Relaxed structures: Tl3AsSe3

One point defect at a time was put into Tl3AsSe3: As vacancy; Se vacancy; As-on-Se antisite. The perfect cell has 28 atoms. Its lattice was held, and the atoms relaxed.

A neutral As vacancy in Tl3AsSe3 (R3m), 28-atom cell, spin-polarized, relaxed in r2SCAN (VASP):
27
Lattice="-8.7286 -5.0395 0 0 -10.079 0 2.9095 5.0395 9.5874" pbc="T T T"
As -5.897 -9.95 0.194
Se -4.739 -11.956 0.927
Se -7.968 -10.046 1.385
Se -4.778 -8.204 1.385
Tl -7.489 -13.046 2.153
Tl -2.419 -10.119 2.153
Tl -7.662 -6.893 2.333
As -2.97 -4.941 2.566
Se -1.807 -6.955 3.17
Se -5.02 -5.115 3.799
Se -1.794 -3.252 3.799
Tl -4.521 -8.223 4.537
Tl 0.648 -5.239 4.537
Tl -4.607 -2.105 4.455
Se 1.36 -2.362 5.292
Se -1.555 0.348 6.342
Se 0.471 1.518 6.342
Tl -5.791 -5.386 6.82
Tl -1.174 -2.72 6.82
Tl -1.967 -6.677 7.001
As -5.916 -9.916 7.334
Se -4.737 -1.88 7.854
Se -4.792 -8.192 8.593
Se 0.757 -4.988 8.593
Tl -2.518 -0.099 9.309
Tl 1.339 2.128 9.309
Tl 1.101 -1.913 9.501

A neutral As vacancy in Tl3AsSe3 (R3m), 28-atom cell, spin-polarized, relaxed in PBEsol (VASP):
27
Lattice="-8.4741 -4.8925 0 0 -9.785 0 2.8247 4.8925 9.4031" pbc="T T T"
As -5.721 -9.667 0.132
Se -4.557 -11.683 0.885
Se -7.791 -9.752 1.359
Se -4.612 -7.917 1.359
Tl -7.257 -12.726 2.184
Tl -2.304 -9.866 2.184
Tl -7.436 -6.697 2.26
As -2.908 -4.754 2.485
Se -1.736 -6.784 3.121
Se -4.945 -4.971 3.76
Se -1.702 -3.098 3.76
Tl -4.379 -8.025 4.45
Tl 0.66 -5.115 4.45
Tl -4.508 -1.982 4.393
Se 1.312 -2.278 5.25
Se -1.553 0.329 6.165
Se 0.487 1.506 6.165
Tl -1.932 -6.444 6.757
Tl -5.525 -5.172 6.772
Tl -1.237 -2.697 6.772
As -5.772 -9.579 7.138
Se -4.565 -1.883 7.618
Se -4.618 -7.913 8.465
Se 0.683 -4.852 8.465
Tl -2.389 -0.09 9.116
Tl 1.267 2.021 9.116
Tl 1.053 -1.83 9.303

A neutral Se vacancy in Tl3AsSe3 (R3m), 28-atom cell, relaxed in r2SCAN (VASP):
27
Lattice="-8.7286 -5.0395 0 0 -10.079 0 2.9095 5.0395 9.5874" pbc="T T T"
Tl -1.76 -3.049 0.05
As -5.801 -10.048 0.289
Se -4.72 -11.919 1.344
Se -7.962 -10.047 1.344
Se -4.712 -8.161 1.335
Tl -7.573 -13.118 2.047
Tl -2.272 -9.948 1.999
Tl -7.479 -6.942 1.999
As -2.68 -4.641 3.132
Se -1.8 -6.85 3.574
Se -5.032 -4.984 3.574
Tl -4.632 -8.023 4.463
Tl 0.651 -5.241 4.521
Tl -4.864 -2.057 4.521
As 0.014 0.025 5.007
Se 1.01 -1.999 5.843
Se -2.236 -0.124 5.843
Se 0.985 1.706 6.433
Tl -1.832 -3.174 6.467
Tl -1.823 -7.094 6.757
Tl -5.232 -5.126 6.757
As -5.823 -10.086 7.442
Se 0.706 -5.021 8.411
Se -4.702 -1.899 8.411
Se -4.752 -8.231 8.532
Tl 1.076 -1.97 9.111
Tl -2.244 -0.053 9.111

A neutral Se vacancy in Tl3AsSe3 (R3m), 28-atom cell, relaxed in PBEsol (VASP):
27
Lattice="-8.4741 -4.8925 0 0 -9.785 0 2.8247 4.8925 9.4031" pbc="T T T"
Tl -1.709 -2.959 0.116
As -5.624 -9.74 0.23
Se -4.548 -11.622 1.301
Se -7.791 -9.749 1.301
Se -4.546 -7.873 1.35
Tl -2.155 -9.682 1.959
Tl -7.307 -6.708 1.959
Tl -7.361 -12.749 2.066
As -2.577 -4.463 3.126
Se -1.729 -6.706 3.414
Se -4.943 -4.85 3.414
Tl -4.518 -7.825 4.422
Tl 0.697 -5.105 4.46
Tl -4.77 -1.949 4.46
As 0.023 0.04 4.863
Se 1.007 -2.013 5.688
Se -2.246 -0.134 5.688
Tl -1.799 -3.116 6.443
Se 0.968 1.676 6.379
Tl -1.807 -6.849 6.596
Tl -5.028 -4.99 6.596
As -5.644 -9.776 7.254
Se 0.614 -4.873 8.222
Se -4.527 -1.904 8.222
Se -4.581 -7.935 8.408
Tl 1.028 -1.862 8.955
Tl -2.126 -0.041 8.955

A neutral As-on-Se antisite in Tl3AsSe3 (R3m), 28-atom cell, spin-polarized, relaxed in PBEsol (VASP) (doubtful):
28
Lattice="-8.4741 -4.8925 0 0 -9.785 0 2.8247 4.8925 9.4031" pbc="T T T"
As -5.648 -9.783 0.157
Se -4.582 -11.681 1.214
Se -7.825 -9.808 1.214
Se -4.584 -7.94 1.3
Tl -7.395 -12.808 2.048
Tl -2.192 -9.836 2.051
Tl -7.423 -6.816 2.051
As -2.801 -4.852 2.529
Se -1.741 -6.78 3.568
Se -5.001 -4.898 3.568
As -1.705 -2.953 3.612
Tl 0.618 -4.873 4.317
Tl -4.529 -1.902 4.317
Tl -4.558 -7.895 4.413
As 0.013 0.022 4.909
Se 1.095 -1.85 5.99
Se -2.15 0.024 5.99
Se 1.097 1.9 5.986
Tl -1.728 -2.992 6.639
Tl -1.733 -6.756 6.701
Tl -4.984 -4.879 6.701
As -5.653 -9.792 7.241
Se -4.575 -7.924 8.327
Se 0.651 -4.898 8.322
Se -4.567 -1.885 8.322
Tl 1.061 -1.899 9.133
Tl -2.175 -0.031 9.133
Tl 1.097 1.9 9.101
